Ba2Si3Ge (Imm2)

Ba2Si3Ge was modelled from BaGe2 (I41/amd) by replacing 75% of the Ge by Si in an ordered pattern.

How was it computed?
Structure relaxed by PBEsol in the program GPAW. Relaxed separately: the machine-learned potential PET-MAD-S 1.6.

Computing times, on virtual CPUs of a shared server
Method | k-points | One run
PBEsol (GPAW) | 8×8×8 | 2.6 min on 2 CPUs
PET-MAD-S 1.6 | n/a | under 1 s on 1 CPU
One run is the wall time to compute the 6-atom cell from scratch, at fixed geometry with those k-points, plus any analysis of its bands, orbitals and charges, which differs between methods.

The density of states is a broadened average over interpolated bands, and can be 20% or more from the value at the Fermi level itself.

Where are the atoms?
{"space_group": "Imm2 (No. 44)", "abc_angstrom": [4.558, 4.707, 14.21], "angles": [90, 90, 90], "sites": [["Si", "2b", 0.5, 0, 0.169], ["Si", "2a", 0, 0, 0.414], ["Si", "2b", 0.5, 0, 0.3334], ["Ge", "2a", 0, 0, 0.5836], ["Ba", "2a", 0, 0, 0.9989], ["Ba", "2b", 0, 0.5, 0.2512]]}

What is known of its stability?
At 0 K, PET-MAD-S 1.6 finds no imaginary vibration in a supercell of 48 atoms. Its PBEsol energy of mixing from BaGe2 and BaSi2 in the I41/amd structure is +6 meV/atom.

What does the calculation predict?
Method | Formation energy (eV/atom) | Volume per atom (Å³) | Bulk modulus (GPa) | Density of states within 0.4 eV of E_F (states/eV per atom)
PBEsol | −0.430 | 25.41 | n/a | 0.33
PET-MAD-S 1.6 | −0.448 | 26.35 | 44 | n/a

It has no band gap in PBEsol.